Relaxed structures: TiNbO4

Films of TiNbO4 with (100) faces were cut to different thicknesses. Each has the bulk's composition, and bare surfaces. The in-plane lattice was held at the bulk's, and all atoms relaxed.

The (100) surface of TiNbO4 (I-4m2), 7.8 Å film, spin-polarized, relaxed in PBE (Quantum ESPRESSO):
24
Lattice="3.9278 0 0 0 9.7778 0 0 0 18.8872" pbc="T T F"
O 0 5.258 6.34
O 1.964 6.99 6.372
O 1.964 3.063 6.457
O 0 9.187 6.568
Ti 1.964 4.982 6.781
Nb 0 7.256 6.819
Nb 1.964 2.344 8.155
Ti 0 0.103 8.272
O 1.964 0.329 8.411
O 0 2.101 8.417
O 1.964 4.556 8.523
O 0 7.609 8.614
O 1.964 2.72 10.273
O 0 9.445 10.364
O 0 5.218 10.476
O 1.964 6.99 10.47
Ti 1.964 4.992 10.615
Nb 0 7.233 10.732
Ti 0 0.093 12.106
Nb 1.964 2.367 12.068
O 1.964 4.298 12.319
O 0 7.952 12.43
O 1.964 0.369 12.547
O 0 2.101 12.515
